Relaxed structures: WMoO6

Shear strain was applied to WMoO6 between [010] and [100]. The strain is the decrease of the right angle between them, in hundredths of a radian. Indices refer to the conventional cell of the ordered crystal (Pmm2). Only the atoms relaxed in the strained cells.

WMoO6 (Pmm2), +1.12% shear strain between [010] and [100], relaxed in PBEsol (VASP):
{"group": "P2", "cell": {"a": 3.77, "b": 3.945, "c": 7.498, "beta": 90.64}, "sites": [["Mo", "1a", 0, 0.0742, 0], ["O", "1a", 0, 0.5104, 0], ["O", "1b", 0, 0.484, 0.5], ["O", "1c", 0.5, 0.0141, 0], ["O", "1d", 0.5, 0.9867, 0.5], ["O", "2e", 0, 0.9989, 0.751], ["W", "1b", 0, 0.9328, 0.5]]}

WMoO6 (Pmm2), +2.25% shear strain between [010] and [100], relaxed in PBEsol (VASP):
{"group": "P2", "cell": {"a": 3.77, "b": 3.945, "c": 7.498, "beta": 91.29}, "sites": [["Mo", "1a", 0, 0.0742, 0], ["O", "1a", 0, 0.5104, 0], ["O", "1b", 0, 0.484, 0.5], ["O", "1c", 0.5, 0.0141, 0], ["O", "1d", 0.5, 0.9866, 0.5], ["O", "2e", 0, 0.9989, 0.751], ["W", "1b", 0, 0.9329, 0.5]]}

WMoO6 (Pmm2), +3.38% shear strain between [010] and [100], relaxed in PBEsol (VASP):
{"group": "P2", "cell": {"a": 3.77, "b": 3.945, "c": 7.499, "beta": 91.94}, "sites": [["Mo", "1a", 0, 0.0742, 0], ["O", "1a", 0, 0.5104, 0], ["O", "1b", 0, 0.484, 0.5], ["O", "1c", 0.5, 0.0142, 0], ["O", "1d", 0.5, 0.9866, 0.5], ["O", "2e", 0, 0.9989, 0.751], ["W", "1b", 0, 0.9329, 0.5]]}
